Relaxed structures: C6H4Br2O2Se

Hydrostatic pressure was applied to C6H4Br2O2Se. The atoms and the lattice relaxed at each pressure.

C6H4Br2O2Se (Pc), relaxed in r2SCAN+D3(BJ):
{"group": "Pc", "cell": {"a": 4.004, "b": 11.189, "c": 9.747, "beta": 108.49}, "sites": [["Br", "2a", 0.3688, 0.306, 0.8485], ["Br", "2a", 0.3914, 0.3405, 0.4795], ["C", "2a", 0.0798, 0.2998, 0.2988], ["C", "2a", 0.6491, 0.2868, 0.0408], ["C", "2a", 0.6879, 0.1831, 0.1176], ["C", "2a", 0.6947, 0.0228, 0.642], ["C", "2a", 0.7737, 0.0056, 0.802], ["C", "2a", 0.9292, 0.1904, 0.2623], ["H", "2a", 0.5179, 0.098, 0.6032], ["H", "2a", 0.5321, 0.0098, 0.3284], ["H", "2a", 0.9128, 0.0823, 0.8621], ["H", "2a", 0.935, 0.0369, 0.6136], ["O", "2a", 0.0059, 0.0952, 0.3528], ["O", "2a", 0.5134, 0.0806, 0.0652], ["Se", "2a", 0.9219, 0.4109, 0.1488]]}

C6H4Br2O2Se (Pc), relaxed in rVV10:
{"group": "Pc", "cell": {"a": 3.963, "b": 11.115, "c": 9.736, "beta": 108.07}, "sites": [["Br", "2a", 0.3702, 0.3095, 0.8454], ["Br", "2a", 0.3991, 0.3418, 0.4848], ["C", "2a", 0.0843, 0.3022, 0.3011], ["C", "2a", 0.6505, 0.2902, 0.0405], ["C", "2a", 0.6873, 0.1854, 0.1177], ["C", "2a", 0.6902, 0.0248, 0.6407], ["C", "2a", 0.7722, 0.0086, 0.8017], ["C", "2a", 0.9302, 0.192, 0.263], ["H", "2a", 0.5074, 0.1001, 0.6012], ["H", "2a", 0.5286, 0.006, 0.3304], ["H", "2a", 0.9167, 0.0863, 0.861], ["H", "2a", 0.9319, 0.0398, 0.61], ["O", "2a", 0.008, 0.0944, 0.3535], ["O", "2a", 0.5073, 0.0815, 0.0645], ["Se", "2a", 0.9295, 0.4168, 0.1501]]}

C6H4Br2O2Se (Pc), relaxed in r2SCAN+D3(BJ)-ATM:
{"group": "Pc", "cell": {"a": 4.026, "b": 11.231, "c": 9.778, "beta": 108.65}, "sites": [["Br", "2a", 0.3681, 0.305, 0.8488], ["Br", "2a", 0.3889, 0.3407, 0.4783], ["C", "2a", 0.0779, 0.2997, 0.2981], ["C", "2a", 0.6483, 0.2861, 0.0406], ["C", "2a", 0.6881, 0.1829, 0.1176], ["C", "2a", 0.6958, 0.0222, 0.6426], ["C", "2a", 0.7746, 0.0045, 0.8021], ["C", "2a", 0.9287, 0.1905, 0.2619], ["H", "2a", 0.52, 0.0972, 0.604], ["H", "2a", 0.5341, 0.0111, 0.3282], ["H", "2a", 0.9127, 0.0808, 0.8626], ["H", "2a", 0.9352, 0.0364, 0.6147], ["O", "2a", 0.0061, 0.0959, 0.3525], ["O", "2a", 0.5153, 0.0806, 0.0653], ["Se", "2a", 0.9197, 0.4101, 0.1481]]}

C6H4Br2O2Se (Pc), relaxed in HSE06+D3(BJ):
{"group": "Pc", "cell": {"a": 4.015, "b": 11.151, "c": 9.794, "beta": 108.72}, "sites": [["Br", "2a", 0.3709, 0.3082, 0.8515], ["Br", "2a", 0.3862, 0.3416, 0.4789], ["C", "2a", 0.0759, 0.3012, 0.2994], ["C", "2a", 0.65, 0.2883, 0.0422], ["C", "2a", 0.689, 0.1843, 0.1178], ["C", "2a", 0.6931, 0.0214, 0.6415], ["C", "2a", 0.7768, 0.0043, 0.8008], ["C", "2a", 0.929, 0.1915, 0.2623], ["H", "2a", 0.5144, 0.0965, 0.6035], ["H", "2a", 0.5372, 0.0101, 0.3281], ["H", "2a", 0.9159, 0.0817, 0.8596], ["H", "2a", 0.9311, 0.0378, 0.613], ["O", "2a", 0.0063, 0.0958, 0.3508], ["O", "2a", 0.5176, 0.0818, 0.0655], ["Se", "2a", 0.9201, 0.4122, 0.1505]]}

C6H4Br2O2Se (Pc), at 0.5 GPa, relaxed in r2SCAN+D3(BJ):
{"group": "Pc", "cell": {"a": 3.936, "b": 11.013, "c": 9.666, "beta": 108.24}, "sites": [["Br", "2a", 0.3704, 0.3076, 0.8451], ["Br", "2a", 0.4043, 0.3429, 0.4794], ["C", "2a", 0.0881, 0.3016, 0.298], ["C", "2a", 0.6522, 0.2882, 0.0387], ["C", "2a", 0.6864, 0.1835, 0.117], ["C", "2a", 0.6902, 0.0253, 0.6427], ["C", "2a", 0.7693, 0.0076, 0.8036], ["C", "2a", 0.9306, 0.191, 0.2624], ["H", "2a", 0.5107, 0.1016, 0.6039], ["H", "2a", 0.5236, 0.0077, 0.3304], ["H", "2a", 0.9112, 0.0852, 0.8643], ["H", "2a", 0.934, 0.0397, 0.6135], ["O", "2a", 0.0035, 0.0952, 0.3546], ["O", "2a", 0.5062, 0.0798, 0.0655], ["Se", "2a", 0.9326, 0.4138, 0.1465]]}

C6H4Br2O2Se (Pc), at 0.5 GPa, relaxed in rVV10:
{"group": "Pc", "cell": {"a": 3.901, "b": 10.987, "c": 9.654, "beta": 107.33}, "sites": [["Br", "2a", 0.3712, 0.3122, 0.8455], ["Br", "2a", 0.401, 0.3423, 0.4863], ["C", "2a", 0.0852, 0.3031, 0.3021], ["C", "2a", 0.6502, 0.292, 0.0411], ["C", "2a", 0.6855, 0.1857, 0.1181], ["C", "2a", 0.6907, 0.0269, 0.6394], ["C", "2a", 0.772, 0.012, 0.8013], ["C", "2a", 0.9294, 0.1918, 0.2637], ["H", "2a", 0.5075, 0.1032, 0.5997], ["H", "2a", 0.5247, 0.0012, 0.3314], ["H", "2a", 0.9203, 0.0905, 0.8596], ["H", "2a", 0.9354, 0.0406, 0.6069], ["O", "2a", 0.0067, 0.0929, 0.354], ["O", "2a", 0.5033, 0.0808, 0.0649], ["Se", "2a", 0.9306, 0.4197, 0.1516]]}

C6H4Br2O2Se (Pc), at 0.5 GPa, relaxed in r2SCAN+D3(BJ)-ATM:
{"group": "Pc", "cell": {"a": 3.951, "b": 11.052, "c": 9.688, "beta": 108.33}, "sites": [["Br", "2a", 0.37, 0.307, 0.8456], ["Br", "2a", 0.4021, 0.3426, 0.4789], ["C", "2a", 0.0866, 0.3013, 0.2979], ["C", "2a", 0.6517, 0.2878, 0.0389], ["C", "2a", 0.6867, 0.1835, 0.1171], ["C", "2a", 0.691, 0.0246, 0.6428], ["C", "2a", 0.77, 0.0068, 0.8034], ["C", "2a", 0.9303, 0.191, 0.2623], ["H", "2a", 0.5123, 0.1008, 0.6041], ["H", "2a", 0.5251, 0.0086, 0.33], ["H", "2a", 0.9111, 0.0842, 0.8642], ["H", "2a", 0.9342, 0.039, 0.614], ["O", "2a", 0.0039, 0.0955, 0.3543], ["O", "2a", 0.5076, 0.08, 0.0655], ["Se", "2a", 0.9308, 0.4131, 0.1465]]}

C6H4Br2O2Se (Pc), at 0.5 GPa, relaxed in HSE06+D3(BJ):
{"group": "Pc", "cell": {"a": 3.94, "b": 10.99, "c": 9.687, "beta": 108.29}, "sites": [["Br", "2a", 0.3724, 0.3095, 0.8482], ["Br", "2a", 0.3977, 0.343, 0.4797], ["C", "2a", 0.0831, 0.3024, 0.2992], ["C", "2a", 0.6524, 0.2895, 0.0405], ["C", "2a", 0.687, 0.1845, 0.1174], ["C", "2a", 0.6893, 0.024, 0.6416], ["C", "2a", 0.7732, 0.0069, 0.8023], ["C", "2a", 0.9297, 0.1916, 0.2627], ["H", "2a", 0.5085, 0.1002, 0.6036], ["H", "2a", 0.5292, 0.007, 0.3303], ["H", "2a", 0.9159, 0.0852, 0.8612], ["H", "2a", 0.931, 0.0401, 0.6119], ["O", "2a", 0.0041, 0.0952, 0.3527], ["O", "2a", 0.51, 0.0809, 0.0656], ["Se", "2a", 0.9299, 0.4147, 0.1488]]}

C6H4Br2O2Se (Pc), at 1 GPa, relaxed in r2SCAN+D3(BJ):
{"group": "Pc", "cell": {"a": 3.873, "b": 10.919, "c": 9.591, "beta": 107.79}, "sites": [["Br", "2a", 0.3695, 0.3087, 0.8438], ["Br", "2a", 0.4073, 0.3433, 0.481], ["C", "2a", 0.09, 0.3021, 0.2987], ["C", "2a", 0.6514, 0.289, 0.0384], ["C", "2a", 0.6845, 0.1834, 0.117], ["C", "2a", 0.6909, 0.0271, 0.642], ["C", "2a", 0.7687, 0.0101, 0.8037], ["C", "2a", 0.9302, 0.1907, 0.263], ["H", "2a", 0.511, 0.1044, 0.6028], ["H", "2a", 0.5186, 0.004, 0.3311], ["H", "2a", 0.9142, 0.0882, 0.8642], ["H", "2a", 0.9386, 0.0404, 0.6119], ["O", "2a", 0.0024, 0.0942, 0.3556], ["O", "2a", 0.5022, 0.0788, 0.0654], ["Se", "2a", 0.9341, 0.4156, 0.147]]}

C6H4Br2O2Se (Pc), at 1 GPa, relaxed in rVV10:
{"group": "Pc", "cell": {"a": 3.855, "b": 10.895, "c": 9.605, "beta": 107.31}, "sites": [["Br", "2a", 0.3721, 0.3117, 0.8422], ["Br", "2a", 0.4123, 0.3435, 0.4855], ["C", "2a", 0.0931, 0.3036, 0.3008], ["C", "2a", 0.6533, 0.2918, 0.0388], ["C", "2a", 0.6849, 0.1853, 0.1173], ["C", "2a", 0.6862, 0.0286, 0.6406], ["C", "2a", 0.7679, 0.0129, 0.803], ["C", "2a", 0.9313, 0.1918, 0.2635], ["H", "2a", 0.5003, 0.1056, 0.6013], ["H", "2a", 0.5178, 0.0009, 0.333], ["H", "2a", 0.9177, 0.0917, 0.8622], ["H", "2a", 0.9334, 0.0431, 0.6079], ["O", "2a", 0.0052, 0.093, 0.3555], ["O", "2a", 0.4975, 0.0799, 0.0651], ["Se", "2a", 0.9405, 0.4203, 0.1487]]}

C6H4Br2O2Se (Pc), at 1 GPa, relaxed in r2SCAN+D3(BJ)-ATM:
{"group": "Pc", "cell": {"a": 3.887, "b": 10.943, "c": 9.61, "beta": 107.85}, "sites": [["Br", "2a", 0.3697, 0.3085, 0.8444], ["Br", "2a", 0.4056, 0.3433, 0.4806], ["C", "2a", 0.0889, 0.3021, 0.2986], ["C", "2a", 0.6514, 0.289, 0.0387], ["C", "2a", 0.6849, 0.1836, 0.1171], ["C", "2a", 0.6913, 0.0265, 0.6421], ["C", "2a", 0.769, 0.0094, 0.8036], ["C", "2a", 0.93, 0.1909, 0.2628], ["H", "2a", 0.5119, 0.1036, 0.603], ["H", "2a", 0.5198, 0.0049, 0.3308], ["H", "2a", 0.9137, 0.0874, 0.864], ["H", "2a", 0.9382, 0.0399, 0.6122], ["O", "2a", 0.0026, 0.0945, 0.3553], ["O", "2a", 0.5035, 0.0792, 0.0654], ["Se", "2a", 0.933, 0.4154, 0.147]]}

C6H4Br2O2Se (Pc), at 1 GPa, relaxed in HSE06+D3(BJ):
{"group": "Pc", "cell": {"a": 3.877, "b": 10.869, "c": 9.611, "beta": 107.84}, "sites": [["Br", "2a", 0.3728, 0.3112, 0.8468], ["Br", "2a", 0.4023, 0.3441, 0.4809], ["C", "2a", 0.0861, 0.3034, 0.2997], ["C", "2a", 0.6528, 0.2908, 0.04], ["C", "2a", 0.6855, 0.1846, 0.1173], ["C", "2a", 0.6889, 0.026, 0.6411], ["C", "2a", 0.7715, 0.0094, 0.8026], ["C", "2a", 0.9298, 0.1916, 0.2631], ["H", "2a", 0.507, 0.1033, 0.6029], ["H", "2a", 0.5233, 0.0038, 0.3311], ["H", "2a", 0.917, 0.0884, 0.8614], ["H", "2a", 0.9344, 0.0415, 0.6105], ["O", "2a", 0.003, 0.0943, 0.3537], ["O", "2a", 0.5059, 0.08, 0.0656], ["Se", "2a", 0.9332, 0.4171, 0.1489]]}

C6H4Br2O2Se (Pc), at 1.5 GPa, relaxed in r2SCAN+D3(BJ):
{"group": "Pc", "cell": {"a": 3.827, "b": 10.82, "c": 9.535, "beta": 107.51}, "sites": [["Br", "2a", 0.3708, 0.31, 0.8425], ["Br", "2a", 0.4145, 0.3439, 0.4817], ["C", "2a", 0.0951, 0.3027, 0.2988], ["C", "2a", 0.6535, 0.29, 0.0377], ["C", "2a", 0.6836, 0.1836, 0.1169], ["C", "2a", 0.688, 0.0286, 0.6417], ["C", "2a", 0.7665, 0.012, 0.8042], ["C", "2a", 0.931, 0.1908, 0.2632], ["H", "2a", 0.506, 0.1065, 0.6026], ["H", "2a", 0.5138, 0.0016, 0.3323], ["H", "2a", 0.9147, 0.0907, 0.8645], ["H", "2a", 0.9376, 0.0419, 0.6106], ["O", "2a", 0.0008, 0.0936, 0.3566], ["O", "2a", 0.4973, 0.0785, 0.0657], ["Se", "2a", 0.9404, 0.4173, 0.1465]]}

C6H4Br2O2Se (Pc), at 1.5 GPa, relaxed in rVV10:
{"group": "Pc", "cell": {"a": 3.817, "b": 10.811, "c": 9.557, "beta": 107.11}, "sites": [["Br", "2a", 0.3748, 0.3128, 0.841], ["Br", "2a", 0.4223, 0.3433, 0.4859], ["C", "2a", 0.0997, 0.3038, 0.3008], ["C", "2a", 0.6572, 0.2925, 0.0381], ["C", "2a", 0.6811, 0.0298, 0.6404], ["C", "2a", 0.6845, 0.1856, 0.1173], ["C", "2a", 0.7651, 0.0144, 0.8036], ["C", "2a", 0.9326, 0.1918, 0.2638], ["H", "2a", 0.4923, 0.1069, 0.6011], ["H", "2a", 0.5133, 0.0012, 0.8345], ["H", "2a", 0.9174, 0.0939, 0.8622], ["H", "2a", 0.929, 0.0447, 0.6065], ["O", "2a", 0.0031, 0.0925, 0.3565], ["O", "2a", 0.4917, 0.08, 0.0657], ["Se", "2a", 0.9494, 0.4214, 0.1481]]}

C6H4Br2O2Se (Pc), at 1.5 GPa, relaxed in r2SCAN+D3(BJ)-ATM:
{"group": "Pc", "cell": {"a": 3.839, "b": 10.846, "c": 9.553, "beta": 107.58}, "sites": [["Br", "2a", 0.3706, 0.3097, 0.843], ["Br", "2a", 0.4122, 0.3439, 0.4813], ["C", "2a", 0.0934, 0.3028, 0.2987], ["C", "2a", 0.653, 0.2898, 0.0379], ["C", "2a", 0.6838, 0.1837, 0.1169], ["C", "2a", 0.6891, 0.028, 0.6419], ["C", "2a", 0.7669, 0.0113, 0.8041], ["C", "2a", 0.9305, 0.1909, 0.2631], ["H", "2a", 0.5081, 0.1059, 0.6027], ["H", "2a", 0.5148, 0.0025, 0.3318], ["H", "2a", 0.9142, 0.0898, 0.8644], ["H", "2a", 0.9385, 0.0412, 0.6112], ["O", "2a", 0.001, 0.094, 0.3563], ["O", "2a", 0.4988, 0.0787, 0.0656], ["Se", "2a", 0.9386, 0.417, 0.1466]]}

C6H4Br2O2Se (Pc), at 1.5 GPa, relaxed in HSE06+D3(BJ):
{"group": "Pc", "cell": {"a": 3.827, "b": 10.774, "c": 9.547, "beta": 107.52}, "sites": [["Br", "2a", 0.374, 0.3125, 0.8455], ["Br", "2a", 0.4099, 0.3443, 0.4817], ["C", "2a", 0.0908, 0.3039, 0.3], ["C", "2a", 0.6545, 0.2917, 0.0394], ["C", "2a", 0.6845, 0.1848, 0.1172], ["C", "2a", 0.6864, 0.0274, 0.6407], ["C", "2a", 0.7692, 0.0113, 0.803], ["C", "2a", 0.9305, 0.1915, 0.2635], ["H", "2a", 0.5028, 0.1054, 0.6024], ["H", "2a", 0.5179, 0.0014, 0.3321], ["H", "2a", 0.9171, 0.091, 0.8616], ["H", "2a", 0.9344, 0.0428, 0.6092], ["O", "2a", 0.0015, 0.0935, 0.3546], ["O", "2a", 0.501, 0.0796, 0.0657], ["Se", "2a", 0.939, 0.4187, 0.1487]]}

C6H4Br2O2Se (Pc), at 2 GPa, relaxed in r2SCAN+D3(BJ):
{"group": "Pc", "cell": {"a": 3.783, "b": 10.751, "c": 9.48, "beta": 107.06}, "sites": [["Br", "2a", 0.3709, 0.3116, 0.8424], ["Br", "2a", 0.415, 0.344, 0.4831], ["C", "2a", 0.0952, 0.3032, 0.2997], ["C", "2a", 0.6528, 0.291, 0.0381], ["C", "2a", 0.6824, 0.1838, 0.1171], ["C", "2a", 0.689, 0.0298, 0.6408], ["C", "2a", 0.7665, 0.014, 0.8039], ["C", "2a", 0.9304, 0.1906, 0.2637], ["H", "2a", 0.5069, 0.1084, 0.6013], ["H", "2a", 0.5109, 0.0014, 0.8326], ["H", "2a", 0.9174, 0.0932, 0.8636], ["H", "2a", 0.9412, 0.0422, 0.6087], ["O", "2a", 0.0003, 0.0927, 0.3569], ["O", "2a", 0.495, 0.078, 0.0656], ["Se", "2a", 0.9397, 0.419, 0.1478]]}

C6H4Br2O2Se (Pc), at 2 GPa, relaxed in rVV10:
{"group": "Pc", "cell": {"a": 3.778, "b": 10.756, "c": 9.504, "beta": 106.62}, "sites": [["Br", "2a", 0.3718, 0.3132, 0.8407], ["Br", "2a", 0.4179, 0.344, 0.4864], ["C", "2a", 0.0965, 0.3044, 0.3011], ["C", "2a", 0.6525, 0.2929, 0.0384], ["C", "2a", 0.6824, 0.1851, 0.1174], ["C", "2a", 0.686, 0.0314, 0.64], ["C", "2a", 0.7671, 0.0164, 0.8035], ["C", "2a", 0.9311, 0.1914, 0.2639], ["H", "2a", 0.4989, 0.1095, 0.6006], ["H", "2a", 0.5121, 0.0039, 0.8347], ["H", "2a", 0.9215, 0.0959, 0.8622], ["H", "2a", 0.9372, 0.0449, 0.6056], ["O", "2a", 0.0038, 0.0916, 0.3567], ["O", "2a", 0.4917, 0.0785, 0.0656], ["Se", "2a", 0.9429, 0.4228, 0.1487]]}

C6H4Br2O2Se (Pc), at 2 GPa, relaxed in r2SCAN+D3(BJ)-ATM:
{"group": "Pc", "cell": {"a": 3.795, "b": 10.772, "c": 9.499, "beta": 107.17}, "sites": [["Br", "2a", 0.3708, 0.3112, 0.8426], ["Br", "2a", 0.4138, 0.3442, 0.4825], ["C", "2a", 0.0943, 0.3033, 0.2994], ["C", "2a", 0.6526, 0.2908, 0.0381], ["C", "2a", 0.6826, 0.1838, 0.1171], ["C", "2a", 0.6897, 0.0293, 0.6411], ["C", "2a", 0.7665, 0.0133, 0.804], ["C", "2a", 0.9301, 0.1908, 0.2635], ["H", "2a", 0.5083, 0.1078, 0.6017], ["H", "2a", 0.5114, 0.0004, 0.8323], ["H", "2a", 0.9164, 0.0922, 0.8639], ["H", "2a", 0.9416, 0.0418, 0.6096], ["O", "2a", 0.0001, 0.0931, 0.3568], ["O", "2a", 0.4962, 0.0782, 0.0656], ["Se", "2a", 0.9392, 0.4186, 0.1475]]}

C6H4Br2O2Se (Pc), at 2 GPa, relaxed in HSE06+D3(BJ):
{"group": "Pc", "cell": {"a": 3.78, "b": 10.697, "c": 9.49, "beta": 107.04}, "sites": [["Br", "2a", 0.3738, 0.3138, 0.8452], ["Br", "2a", 0.4089, 0.3449, 0.4832], ["C", "2a", 0.0904, 0.3045, 0.3008], ["C", "2a", 0.6533, 0.2927, 0.0397], ["C", "2a", 0.6829, 0.1848, 0.1174], ["C", "2a", 0.6882, 0.0289, 0.6399], ["C", "2a", 0.7695, 0.0136, 0.8027], ["C", "2a", 0.9295, 0.1914, 0.264], ["H", "2a", 0.5048, 0.1077, 0.6013], ["H", "2a", 0.515, 0.0021, 0.8325], ["H", "2a", 0.9205, 0.0937, 0.8608], ["H", "2a", 0.9391, 0.0432, 0.6075], ["O", "2a", 0.0006, 0.0926, 0.3551], ["O", "2a", 0.4989, 0.0789, 0.0657], ["Se", "2a", 0.9381, 0.4205, 0.1497]]}
